Relaxed structures: Zn5S2SeTe2

In Zn5S2SeTe2, every Zn atom was replaced by Cd or Hg. Each began in the structure of Zn5S2SeTe2, and the atoms and the lattice relaxed within its symmetry.

Zn5S2SeTe2 (R3m), relaxed in r2SCAN (our DFT code):
{"group": "R3m", "cell": {"a": 4.061, "c": 49.761}, "sites": [["S", "3a", 0, 0, 0.2117], ["S", "3a", 0, 0, 0.4845], ["Se", "3a", 0, 0, 0.0887], ["Te", "3a", 0, 0, 0.6863], ["Te", "3a", 0, 0, 0.9461], ["Zn", "3a", 0, 0, 0.1381], ["Zn", "3a", 0, 0, 0.2584], ["Zn", "3a", 0, 0, 0.5316], ["Zn", "3a", 0, 0, 0.7394], ["Zn", "3a", 0, 0, 0.9986]]}

Zn5S2SeTe2 (R3m), relaxed in PBEsol (our DFT code):
{"group": "R3m", "cell": {"a": 4.031, "c": 49.457}, "sites": [["S", "3a", 0, 0, 0.2116], ["S", "3a", 0, 0, 0.4845], ["Se", "3a", 0, 0, 0.0887], ["Te", "3a", 0, 0, 0.6864], ["Te", "3a", 0, 0, 0.9462], ["Zn", "3a", 0, 0, 0.1382], ["Zn", "3a", 0, 0, 0.2583], ["Zn", "3a", 0, 0, 0.5316], ["Zn", "3a", 0, 0, 0.7394], ["Zn", "3a", 0, 0, 0.9986]]}

Zn5S2SeTe2 (R3m), relaxed in LDA (CP2K):
{"group": "R3m", "cell": {"a": 4.0, "c": 49.079}, "sites": [["S", "3a", 0, 0, 0.5155], ["S", "3a", 0, 0, 0.7885], ["Se", "3a", 0, 0, 0.9112], ["Te", "3a", 0, 0, 0.0539], ["Te", "3a", 0, 0, 0.3136], ["Zn", "3a", 0, 0, 0.0015], ["Zn", "3a", 0, 0, 0.2605], ["Zn", "3a", 0, 0, 0.4684], ["Zn", "3a", 0, 0, 0.7419], ["Zn", "3a", 0, 0, 0.8617]]}

Cd5S2SeTe2 (R3m), relaxed in r2SCAN (our DFT code):
{"group": "R3m", "cell": {"a": 4.387, "c": 53.677}, "sites": [["Cd", "3a", 0, 0, 0.0013], ["Cd", "3a", 0, 0, 0.2605], ["Cd", "3a", 0, 0, 0.4684], ["Cd", "3a", 0, 0, 0.7416], ["Cd", "3a", 0, 0, 0.8617], ["S", "3a", 0, 0, 0.5159], ["S", "3a", 0, 0, 0.7889], ["Se", "3a", 0, 0, 0.9113], ["Te", "3a", 0, 0, 0.0537], ["Te", "3a", 0, 0, 0.3134]]}

Cd5S2SeTe2 (R3m), relaxed in PBEsol (our DFT code):
{"group": "R3m", "cell": {"a": 4.342, "c": 53.225}, "sites": [["Cd", "3a", 0, 0, 0.1384], ["Cd", "3a", 0, 0, 0.2584], ["Cd", "3a", 0, 0, 0.5317], ["Cd", "3a", 0, 0, 0.7394], ["Cd", "3a", 0, 0, 0.9986], ["S", "3a", 0, 0, 0.2111], ["S", "3a", 0, 0, 0.4841], ["Se", "3a", 0, 0, 0.0887], ["Te", "3a", 0, 0, 0.6866], ["Te", "3a", 0, 0, 0.9464]]}

Cd5S2SeTe2 (R3m), relaxed in LDA (CP2K):
{"group": "R3m", "cell": {"a": 4.319, "c": 52.947}, "sites": [["Cd", "3a", 0, 0, 0.1382], ["Cd", "3a", 0, 0, 0.2585], ["Cd", "3a", 0, 0, 0.5317], ["Cd", "3a", 0, 0, 0.7394], ["Cd", "3a", 0, 0, 0.9987], ["S", "3a", 0, 0, 0.2112], ["S", "3a", 0, 0, 0.4841], ["Se", "3a", 0, 0, 0.0886], ["Te", "3a", 0, 0, 0.6867], ["Te", "3a", 0, 0, 0.9464]]}

Hg5S2SeTe2 (R3m), relaxed in PBEsol (our DFT code):
{"group": "R3m", "cell": {"a": 4.367, "c": 53.674}, "sites": [["Hg", "3a", 0, 0, 0.1383], ["Hg", "3a", 0, 0, 0.2586], ["Hg", "3a", 0, 0, 0.532], ["Hg", "3a", 0, 0, 0.7389], ["Hg", "3a", 0, 0, 0.9983], ["S", "3a", 0, 0, 0.2116], ["S", "3a", 0, 0, 0.4842], ["Se", "3a", 0, 0, 0.0884], ["Te", "3a", 0, 0, 0.6863], ["Te", "3a", 0, 0, 0.9466]]}
